Relaxed structures: TiSi2

Superlattices of TiSi2 and TaSi2 were built with (010) interfaces. Each has n planes of Ti and then n of Ta, and n was varied. Each stands free: its atoms and lattice relaxed, so the two kinds of layer share one in-plane lattice. The two pure crystals are given unstrained, in the same structure.

TiSi2 (Fddd), relaxed in r2SCAN (our DFT code):
{"group": "Fddd", "origin": 2, "cell": {"a": 4.776, "b": 8.226, "c": 8.528}, "sites": [["Si", "16f", 0.125, 0.2873, 0.125], ["Ti", "8b", 0.125, 0.125, 0.625]]}

TiSi2 (Fddd), relaxed in SOGGA (VASP):
{"group": "Fddd", "origin": 2, "cell": {"a": 4.74, "b": 8.134, "c": 8.495}, "sites": [["Si", "16f", 0.125, 0.2885, 0.125], ["Ti", "8b", 0.125, 0.125, 0.625]]}

TiSi2 (Fddd), relaxed in r2SCAN+D3(BJ)+SOC (our DFT code):
{"group": "Fddd", "origin": 2, "cell": {"a": 4.744, "b": 8.158, "c": 8.484}, "sites": [["Si", "16f", 0.125, 0.2875, 0.125], ["Ti", "8b", 0.125, 0.125, 0.625]]}

TiSi2 (Fddd), relaxed in HSE06 (our DFT code):
{"group": "Fddd", "origin": 2, "cell": {"a": 4.774, "b": 8.226, "c": 8.476}, "sites": [["Si", "16f", 0.125, 0.2892, 0.125], ["Ti", "8b", 0.125, 0.125, 0.625]]}

TaTiSi4 (F222), 1 + 1 superlattice, relaxed in r2SCAN (our DFT code):
{"group": "F222", "cell": {"a": 4.789, "b": 8.303, "c": 8.572}, "sites": [["Si", "8f", 0, 0.1536, 0], ["Si", "8i", 0.25, 0.0895, 0.25], ["Ta", "4d", 0.25, 0.25, 0.75], ["Ti", "4b", 0, 0, 0.5]]}

TaTiSi4 (F222), 1 + 1 superlattice, relaxed in PBEsol (our DFT code):
{"group": "F222", "cell": {"a": 4.776, "b": 8.247, "c": 8.563}, "sites": [["Si", "8f", 0, 0.1554, 0], ["Si", "8i", 0.25, 0.0883, 0.25], ["Ta", "4d", 0.25, 0.25, 0.75], ["Ti", "4b", 0, 0, 0.5]]}

TaTiSi4 (F222), 1 + 1 superlattice, relaxed in SOGGA (VASP):
{"group": "F222", "cell": {"a": 4.762, "b": 8.204, "c": 8.557}, "sites": [["Si", "8f", 0, 0.1558, 0], ["Si", "8i", 0.25, 0.0882, 0.25], ["Ta", "4d", 0.25, 0.25, 0.75], ["Ti", "4b", 0, 0, 0.5]]}

TaTiSi4 (F222), 1 + 1 superlattice, relaxed in r2SCAN+D3(BJ)+SOC (our DFT code):
{"group": "F222", "cell": {"a": 4.761, "b": 8.234, "c": 8.536}, "sites": [["Si", "8f", 0, 0.1542, 0], ["Si", "8i", 0.25, 0.0892, 0.25], ["Ta", "4d", 0.25, 0.25, 0.75], ["Ti", "4b", 0, 0, 0.5]]}

TaTiSi4 (F222), 1 + 1 superlattice, relaxed in HSE06 (our DFT code):
{"group": "F222", "cell": {"a": 4.775, "b": 8.296, "c": 8.564}, "sites": [["Si", "8f", 0, 0.1537, 0], ["Si", "8i", 0.25, 0.0892, 0.25], ["Ta", "4d", 0.25, 0.25, 0.75], ["Ti", "4b", 0, 0, 0.5]]}

TaTiSi4 (P2/c), 2 + 2 superlattice, relaxed in r2SCAN (our DFT code):
{"group": "P2/c", "cell": {"a": 4.785, "b": 8.292, "c": 4.917, "beta": 119.22}, "sites": [["Si", "2e", 0, 0.2236, 0.25], ["Si", "2e", 0, 0.4659, 0.75], ["Si", "2f", 0.5, 0.03, 0.25], ["Si", "2f", 0.5, 0.2889, 0.75], ["Ta", "2e", 0, 0.1262, 0.75], ["Ti", "2f", 0.5, 0.3743, 0.25]]}

TaTiSi4 (P2/c), 2 + 2 superlattice, relaxed in PBEsol (our DFT code):
{"group": "P2/c", "cell": {"a": 4.772, "b": 8.239, "c": 4.909, "beta": 119.17}, "sites": [["Si", "2e", 0, 0.2222, 0.25], ["Si", "2e", 0, 0.4649, 0.75], ["Si", "2f", 0.5, 0.0318, 0.25], ["Si", "2f", 0.5, 0.2905, 0.75], ["Ta", "2e", 0, 0.126, 0.75], ["Ti", "2f", 0.5, 0.3744, 0.25]]}

TaTiSi4 (P2/c), 2 + 2 superlattice, relaxed in SOGGA (VASP):
{"group": "P2/c", "cell": {"a": 4.758, "b": 8.197, "c": 4.902, "beta": 119.12}, "sites": [["Si", "2e", 0, 0.2219, 0.25], ["Si", "2e", 0, 0.4647, 0.75], ["Si", "2f", 0.5, 0.0323, 0.25], ["Si", "2f", 0.5, 0.2908, 0.75], ["Ta", "2e", 0, 0.1259, 0.75], ["Ti", "2f", 0.5, 0.3743, 0.25]]}

TaTiSi4 (P2/c), 2 + 2 superlattice, relaxed in HSE06 (our DFT code):
{"group": "P2/c", "cell": {"a": 4.777, "b": 8.295, "c": 4.904, "beta": 119.24}, "sites": [["Si", "2e", 0, 0.2231, 0.25], ["Si", "2e", 0, 0.4656, 0.75], ["Si", "2f", 0.5, 0.0307, 0.25], ["Si", "2f", 0.5, 0.2896, 0.75], ["Ta", "2e", 0, 0.1264, 0.75], ["Ti", "2f", 0.5, 0.3744, 0.25]]}

TaSi2 (Fddd), relaxed in r2SCAN (our DFT code):
{"group": "Fddd", "origin": 2, "cell": {"a": 4.768, "b": 8.512, "c": 8.608}, "sites": [["Si", "16f", 0.125, 0.2747, 0.125], ["Ta", "8b", 0.125, 0.125, 0.625]]}

TaSi2 (Fddd), relaxed in SOGGA (VASP):
{"group": "Fddd", "origin": 2, "cell": {"a": 4.743, "b": 8.303, "c": 8.669}, "sites": [["Si", "16f", 0.125, 0.2788, 0.125], ["Ta", "8b", 0.125, 0.125, 0.625]]}

TaSi2 (Fddd), relaxed in r2SCAN+D3(BJ)+SOC (our DFT code):
{"group": "Fddd", "origin": 2, "cell": {"a": 4.742, "b": 8.416, "c": 8.59}, "sites": [["Si", "16f", 0.125, 0.2759, 0.125], ["Ta", "8b", 0.125, 0.125, 0.625]]}

TaSi2 (Fddd), relaxed in HSE06 (our DFT code):
{"group": "Fddd", "origin": 2, "cell": {"a": 4.764, "b": 8.541, "c": 8.578}, "sites": [["Si", "16f", 0.125, 0.2746, 0.125], ["Ta", "8b", 0.125, 0.125, 0.625]]}
